Relaxed structures: BaAl2TiO6

In BaAl2TiO6 at 2.5 GPa, every Ti atom was replaced by Hf or Pb. Each began in the structure of BaAl2TiO6, and the atoms and the lattice relaxed at 2.5 GPa within its symmetry.

BaAl2HfO6 (P21/c), at 2.5 GPa, relaxed in r2SCAN (VASP):
{"group": "P2_1/c", "cell": {"a": 5.437, "b": 5.173, "c": 10.436, "beta": 116.03}, "sites": [["Al", "4e", 0.1689, 0.5003, 0.7459], ["Ba", "2c", 0, 0, 0.5], ["Hf", "2b", 0.5, 0, 0], ["O", "4e", 0.1513, 0.1824, 0.816], ["O", "4e", 0.271, 0.5177, 0.6119], ["O", "4e", 0.3449, 0.67, 0.9007]]}

BaAl2HfO6 (P21/c), at 2.5 GPa, relaxed in PBEsol (VASP):
{"group": "P2_1/c", "cell": {"a": 5.429, "b": 5.169, "c": 10.432, "beta": 116.09}, "sites": [["Al", "4e", 0.1668, 0.0013, 0.2453], ["Ba", "2c", 0, 0, 0.5], ["Hf", "2b", 0.5, 0, 0], ["O", "4e", 0.1541, 0.1814, 0.8177], ["O", "4e", 0.2707, 0.5155, 0.6113], ["O", "4e", 0.3398, 0.67, 0.9014]]}

BaAl2PbO6 (P21/c), at 2.5 GPa, relaxed in r2SCAN (VASP):
{"group": "P2_1/c", "cell": {"a": 5.462, "b": 5.12, "c": 10.743, "beta": 113.71}, "sites": [["Al", "4e", 0.1749, 0.517, 0.7462], ["Ba", "2c", 0, 0, 0.5], ["O", "4e", 0.1338, 0.1955, 0.8009], ["O", "4e", 0.2499, 0.5474, 0.6062], ["O", "4e", 0.3797, 0.6548, 0.8989], ["Pb", "2b", 0.5, 0, 0]]}

BaAl2PbO6 (P21/c), at 2.5 GPa, relaxed in PBEsol (VASP):
{"group": "P2_1/c", "cell": {"a": 5.423, "b": 5.121, "c": 10.745, "beta": 113.59}, "sites": [["Al", "4e", 0.1758, 0.5167, 0.746], ["Ba", "2c", 0, 0, 0.5], ["O", "4e", 0.137, 0.1934, 0.8009], ["O", "4e", 0.2463, 0.5527, 0.6041], ["O", "4e", 0.3836, 0.6523, 0.8996], ["Pb", "2b", 0.5, 0, 0]]}
